Relaxed structures: Ga3AlP4

Biaxial strain was applied to Ga3AlP4 in the (010) plane. Positive strain is tensile. Indices refer to the conventional cell of the ordered crystal (Cm). On the cubic axes of the simpler crystal in which Al and Ga aren't told apart, (010) is of the type {110}. The atoms and the rest of the lattice relaxed, so that the only stress is the imposed one.

Ga3AlP4 (Cm), relaxed in PBEsol (VASP):
{"group": "Cm", "cell": {"a": 12.771, "b": 3.851, "c": 6.669, "beta": 100.04}, "sites": [["Al", "2a", 0.5, 0, 0.4997], ["Ga", "2a", 0.2498, 0.5, 0.2496], ["Ga", "2a", 0.2503, 0, 0.7506], ["Ga", "2a", 0.4999, 0.5, 0], ["P", "2a", 0.1872, 0, 0.0624], ["P", "2a", 0.188, 0.5, 0.5628], ["P", "2a", 0.4373, 0.5, 0.3118], ["P", "2a", 0.4376, 0, 0.813]]}

Ga3AlP4 (Cm), -2% biaxial strain in the (010) plane, relaxed in r2SCAN (VASP):
{"group": "Cm", "cell": {"a": 12.539, "b": 3.904, "c": 6.548, "beta": 100.05}, "sites": [["Al", "2a", 0.4993, 0, 0.4978], ["Ga", "2a", 0.2493, 0.5, 0.248], ["Ga", "2a", 0.2496, 0, 0.7485], ["Ga", "2a", 0.4993, 0.5, 0.9982], ["P", "2a", 0.1879, 0, 0.0641], ["P", "2a", 0.1881, 0.5, 0.5644], ["P", "2a", 0.4382, 0.5, 0.3146], ["P", "2a", 0.4382, 0, 0.8142]]}

Ga3AlP4 (Cm), -2% biaxial strain in the (010) plane, relaxed in PBEsol (VASP):
{"group": "Cm", "cell": {"a": 12.515, "b": 3.899, "c": 6.535, "beta": 100.04}, "sites": [["Al", "2a", 0.4993, 0, 0.4976], ["Ga", "2a", 0.2491, 0.5, 0.2478], ["Ga", "2a", 0.2496, 0, 0.7487], ["Ga", "2a", 0.4993, 0.5, 0.998], ["P", "2a", 0.1879, 0, 0.0643], ["P", "2a", 0.1886, 0.5, 0.5648], ["P", "2a", 0.438, 0.5, 0.3139], ["P", "2a", 0.4382, 0, 0.8149]]}

Ga3AlP4 (Cm), -1% biaxial strain in the (010) plane, relaxed in r2SCAN (VASP):
{"group": "Cm", "cell": {"a": 12.667, "b": 3.88, "c": 6.615, "beta": 100.05}, "sites": [["Al", "2a", 0.4996, 0, 0.4986], ["Ga", "2a", 0.2497, 0.5, 0.2492], ["Ga", "2a", 0.25, 0, 0.7497], ["Ga", "2a", 0.4996, 0.5, 0.9991], ["P", "2a", 0.1876, 0, 0.0634], ["P", "2a", 0.1878, 0.5, 0.5636], ["P", "2a", 0.4378, 0.5, 0.3134], ["P", "2a", 0.4379, 0, 0.8131]]}

Ga3AlP4 (Cm), -1% biaxial strain in the (010) plane, relaxed in PBEsol (VASP):
{"group": "Cm", "cell": {"a": 12.643, "b": 3.874, "c": 6.602, "beta": 100.04}, "sites": [["Al", "2a", 0.4997, 0, 0.4987], ["Ga", "2a", 0.2495, 0.5, 0.2488], ["Ga", "2a", 0.25, 0, 0.7498], ["Ga", "2a", 0.4996, 0.5, 0.999], ["P", "2a", 0.1875, 0, 0.0633], ["P", "2a", 0.1883, 0.5, 0.5638], ["P", "2a", 0.4376, 0.5, 0.3127], ["P", "2a", 0.4379, 0, 0.8139]]}

Ga3AlP4 (Cm), +1% biaxial strain in the (010) plane, relaxed in r2SCAN (VASP):
{"group": "Cm", "cell": {"a": 12.923, "b": 3.839, "c": 6.748, "beta": 100.05}, "sites": [["Al", "2a", 0.4998, 0, 0.4997], ["Ga", "2a", 0.2495, 0.5, 0.2488], ["Ga", "2a", 0.2498, 0, 0.7494], ["Ga", "2a", 0.4999, 0.5, 0.9992], ["P", "2a", 0.0626, 0.5, 0.1884], ["P", "2a", 0.0627, 0, 0.6882], ["P", "2a", 0.3127, 0, 0.4381], ["P", "2a", 0.3129, 0.5, 0.9382]]}

Ga3AlP4 (Cm), +1% biaxial strain in the (010) plane, relaxed in PBEsol (VASP):
{"group": "Cm", "cell": {"a": 12.898, "b": 3.83, "c": 6.735, "beta": 100.04}, "sites": [["Al", "2a", 0.4998, 0, 0.4995], ["Ga", "2a", 0.2495, 0.5, 0.2486], ["Ga", "2a", 0.2499, 0, 0.7496], ["Ga", "2a", 0.4998, 0.5, 0.9992], ["P", "2a", 0.0627, 0.5, 0.1877], ["P", "2a", 0.063, 0, 0.689], ["P", "2a", 0.3123, 0, 0.438], ["P", "2a", 0.313, 0.5, 0.9383]]}

Ga3AlP4 (Cm), +2% biaxial strain in the (010) plane, relaxed in r2SCAN (VASP):
{"group": "Cm", "cell": {"a": 13.051, "b": 3.821, "c": 6.815, "beta": 100.05}, "sites": [["Al", "2a", 0.4996, 0, 0.499], ["Ga", "2a", 0.2493, 0.5, 0.2483], ["Ga", "2a", 0.2496, 0, 0.7489], ["Ga", "2a", 0.4997, 0.5, 0.9986], ["P", "2a", 0.0628, 0.5, 0.1889], ["P", "2a", 0.0629, 0, 0.6888], ["P", "2a", 0.3129, 0, 0.4387], ["P", "2a", 0.3131, 0.5, 0.9388]]}

Ga3AlP4 (Cm), +2% biaxial strain in the (010) plane, relaxed in PBEsol (VASP):
{"group": "Cm", "cell": {"a": 13.026, "b": 3.811, "c": 6.802, "beta": 100.04}, "sites": [["Al", "2a", 0.4995, 0, 0.4988], ["Ga", "2a", 0.2492, 0.5, 0.248], ["Ga", "2a", 0.2497, 0, 0.749], ["Ga", "2a", 0.4996, 0.5, 0.9985], ["P", "2a", 0.0629, 0.5, 0.1884], ["P", "2a", 0.0632, 0, 0.6897], ["P", "2a", 0.3125, 0, 0.4387], ["P", "2a", 0.3132, 0.5, 0.939]]}

Ga3AlP4 (Cm), +2% biaxial strain in the (010) plane, other dimensions held, relaxed in r2SCAN (VASP):
{"group": "Cm", "cell": {"a": 13.051, "b": 3.858, "c": 6.815, "beta": 100.05}, "sites": [["Al", "2a", 0.4998, 0, 0.4995], ["Ga", "2a", 0.2495, 0.5, 0.2488], ["Ga", "2a", 0.2498, 0, 0.7494], ["Ga", "2a", 0.4999, 0.5, 0.9991], ["P", "2a", 0.0627, 0.5, 0.1885], ["P", "2a", 0.0627, 0, 0.6882], ["P", "2a", 0.3128, 0, 0.4383], ["P", "2a", 0.3129, 0.5, 0.9384]]}

Ga3AlP4 (Cm), +2% biaxial strain in the (010) plane, other dimensions held, relaxed in PBEsol (VASP):
{"group": "Cm", "cell": {"a": 13.026, "b": 3.851, "c": 6.802, "beta": 100.04}, "sites": [["Al", "2a", 0.4997, 0, 0.4993], ["Ga", "2a", 0.2494, 0.5, 0.2485], ["Ga", "2a", 0.2498, 0, 0.7495], ["Ga", "2a", 0.4998, 0.5, 0.999], ["P", "2a", 0.0628, 0.5, 0.1879], ["P", "2a", 0.063, 0, 0.6891], ["P", "2a", 0.3124, 0, 0.4382], ["P", "2a", 0.313, 0.5, 0.9385]]}
